Y2ScAlO6 (P4/mmm)

Y2ScAlO6 was modelled from La2ScAlO6 (P4/mmm; itself made from LaAlO3 by substitution) by replacing La by Y.

Method
Structure relaxed by PBEsol in the program VASP. Also run on that structure: LAK (VASP). Relaxed separately: the machine-learned potential MACE-MPA-0.

Computing times, on virtual CPUs of a shared server
Method | k-points | One run
PBEsol (VASP) | 8×8×4 | 3 min on 1 CPU
LAK (VASP) | 8×8×4 | 6.9 min on 2 CPUs
MACE-MPA-0 | n/a | under 1 s on 1 CPU
One run is the wall time to compute the 10-atom cell from scratch, at fixed geometry with those k-points, plus any analysis of its bands, orbitals and charges, which differs between methods.

A machine-learned potential finds that this structure, once disturbed, distorts and gains at least 316 meV per atom.

Properties
Property | PBEsol | MACE-MPA-0 | LAK
Band gap (eV) | 2.31 | n/a | 2.96
Formation energy (eV/atom) | −3.225 | −3.235 | n/a
Volume per atom (Å³) | 11.28 | 11.63 | n/a
Harmonic-mean electron mass (m_e) | 0.483 | n/a | 0.522

In PBEsol the gap is direct; the valence edge is mainly O p; the conduction edge is mainly Y d.

Stability
At 0 K, MACE-MPA-0 finds it unstable, with imaginary vibration at the zone centre (down to 221i cm⁻¹).

Structure
data_Y2ScAlO6
_symmetry_space_group_name_H-M 'P4/mmm'
_symmetry_Int_Tables_number 123
_cell_length_a 3.856
_cell_length_b 3.856
_cell_length_c 7.587
_cell_angle_alpha 90
_cell_angle_beta 90
_cell_angle_gamma 90
loop_
_atom_site_label
_atom_site_fract_x
_atom_site_fract_y
_atom_site_fract_z
O1 0 0.5 0
O2 0 0 0.2347
O3 0 0.5 0.5
Al1 0 0 0
Sc1 0 0 0.5
Y1 0.5 0.5 0.2399

Sc has 6 O at 1.93 to 2.01 Å; Al has 6 O at 1.78 to 1.93 Å.